Crystal record: InAsO4 (I-4)

This crystal was built from AlAsO4 (I-4) by replacing Al by In.

The geometry is from HSE06 (VASP, 520 eV cutoff) under symmetry constraints. Single-point runs followed with mBJ (VASP). Values from r2SCAN (VASP) and the machine-learned potential SevenNet-0 follow a separate relaxation.

Computing times, on virtual CPUs of a shared Intel Xeon server
Method | k-points | One run
HSE06 (VASP) | 4×4×4 | 5.6 min on 6 CPUs
r2SCAN (VASP) | 7×7×7 | 2.3 min on 1 CPU
mBJ (VASP) | 7×7×7 | 4.2 min on 1 CPU
TASK (VASP) | 7×7×7 | 14 min on 1 CPU
DD-r2SCANH (VASP) | 4×4×4 | 4.4 min on 6 CPUs
HSE06+BSE (VASP) | 8×8×8 | 52 min on 16 CPUs
SevenNet-0 | n/a | under 1 s on 1 CPU
One run is the wall time to compute the 6-atom cell from scratch, at fixed geometry with those k-points, plus any analysis of its bands, orbitals and charges, which differs between methods. One run of DD-r2SCANH (VASP) leaves out the run for its permittivity. Semilocal runs correct the energies, forces and stresses of HSE06 (VASP) for a coarse k-mesh, and a single run's time leaves them out. The time of a method with +BSE in its name includes its semilocal bands and screening, but not the run whose gap it borrows.

The crystal is tetragonal (I-4). Its primitive cell in extended XYZ format, in Å:
6
Lattice="-2.7525 2.7525 3.9307 2.7525 -2.7525 3.9307 2.7525 2.7525 -3.9307" pbc="T T T"
O -1.18 1.985 4.968
O 1.985 1.18 2.893
O 3.932 0.768 1.037
O 0.768 1.573 -1.037
In 0 0 0
As 2.752 0 1.965

In has 4 O at 2.03 Å; As has 4 O at 1.69 Å.

At 0 K, PBEsol in the program Quantum ESPRESSO finds no imaginary vibration at the zone centre.

Property | Method and value
Band gap (eV) | HSE06 gives 4.73, r2SCAN gives 3.48, mBJ gives 5.77
Formation energy (eV/atom) | HSE06 gives −1.416, r2SCAN gives −1.483, SevenNet-0 gives −1.350
Volume per atom (Å³) | HSE06 gives 19.85, r2SCAN gives 18.90, SevenNet-0 gives 20.05
Bulk modulus (GPa) | SevenNet-0 gives 11
Harmonic-mean electron mass (m_e) | r2SCAN gives 0.504, mBJ gives 0.710
Shear modulus (GPa) | SevenNet-0 gives 7
Debye temperature from elasticity (K) | SevenNet-0 gives 173
Highest TO phonon at Γ (cm⁻¹) | SevenNet-0 gives 831

In HSE06 the gap is indirect; the valence edge is mainly O p; the conduction edge is mainly In s, O s and O p. TASK in the program GPAW has no result, as it didn't converge within the allowed steps. Excitons were added by the Bethe-Salpeter equation (HSE06+BSE, in VASP), on PBEsol bands moved rigidly to the gap of HSE06. In tests, such excitons' binding energies lay up to 35% above those of published calculations. The ions are held still. In a polar crystal their screening weakens the real binding, at times severalfold if it is well under 1 eV. The equation's k-mesh and limited bands can put its refractive index 5% off, or 10% near the absorption edge. HSE06's gap is often 1 to 3 eV too narrow in a wide-gap crystal, and about 1 eV in a thin film, which puts the excitons too low by as much, and an index up to 15% too high. In HSE06+BSE, the lowest direct exciton's binding energy is 1.22 eV, the lowest bright exciton's energy is 3.82 eV and the mean refractive index at 589 nm is 1.75. The binding energy counts from the smallest direct gap, and that exciton is bright.